Orthorhombic Cr2Ni3Pt3 from first principles

This crystal was built from CrPt3 (Pm-3m) by replacing 50% of the Pt by Ni in an ordered pattern.

Method
Our DFT code relaxed the cell in r2SCAN, with our DFT code's soft PAW datasets, plane waves to 500 eV, Gaussian smearing of 0.1 eV. That geometry also served for PBEsol+SOC (VASP). A copy was also relaxed with PBEsol (our DFT code).

Computing times, on virtual CPUs of a shared AMD EPYC server
Method | k-points | One run
r2SCAN (our DFT code) | 9×9×9 | 1.9 min on 2 CPUs
PBEsol (our DFT code) | 9×9×9 | 2.3 min on 1 CPU
PBEsol+SOC (VASP) | 9×9×9 | not given
v2-sregTM (VASP) | 9×9×9 | not given
r2SCAN (our DFT code, second run) | 9×9×9 | 71 s on 2 CPUs
HSE06 (our DFT code) | 7×7×7 | 86 s on 12 CPUs
PBEsol+DMFT (w2dynamics) | 8×8×8 | not given
One run is the wall time to compute the 8-atom cell from scratch, at fixed geometry with those k-points, plus any analysis of its bands, orbitals and charges, which differs between methods. DMFT's k-points and times are for primitive cells, which can have fewer atoms, and one run covers its bands and all the iterations of its loop.

r2SCAN tends to overstate a metal's moments. The density of states is a broadened average over interpolated bands, and can be 20% or more from the value at the Fermi level itself. Bulk Cr2Ni3Pt3 was computed with parallel spins. At its relaxed geometry under PBEsol, the lower of two antiparallel starts ends about 35 meV per magnetic atom higher, and no other order was tried. That test may not hold for r2SCAN, which finds much larger moments.

Properties
Property | r2SCAN | PBEsol | PBEsol+SOC
Formation energy (eV/atom) | −0.200 | −0.141 | n/a
Spin moment per atom (μB) | 0.97 | 0.57 | 0.57
Volume per atom (Å³) | 13.10 | 12.68 | n/a
Bulk modulus (GPa) | n/a | 239 | n/a
Density of states within 0.4 eV of E_F (states/eV per atom) | 1.04 | 1.19 | 1.24

It has no band gap in r2SCAN, and the states at the Fermi level are mainly Ni d, Cr d and Pt d. Dynamical mean-field theory (PBEsol+DMFT in w2dynamics; U = 4.5 eV and J = 0.7 eV on Cr d; U = 8.5 eV and J = 0.93 eV on Ni d) describes the paramagnet at 600 K. Such results depend on U and J. The paramagnet is a bad metal, in which d electrons of Cr scatter too strongly to form quasiparticles, so it has no mass enhancement. It has unscreened d moments of up to 3.3 μB.

Stability
At 0 K, r2SCAN finds no imaginary vibration at the zone centre. Its r2SCAN energy of mixing from CrPt3 and CrNi3 in the Pm-3m structure is −43 meV/atom.

Structure
The crystal is orthorhombic (Fmmm). Its primitive cell in extended XYZ format, in Å:
8
Lattice="3.6708 0 3.7772 0 3.7788 3.7772 0 -3.7788 3.7772" pbc="T T T"
Cr 0 0 0
Cr 0 0 3.777
Ni 0 1.889 1.889
Ni 0 -1.889 1.889
Ni 1.835 0 1.889
Pt 1.835 0 5.666
Pt 1.835 -1.889 3.777
Pt 1.835 1.889 3.777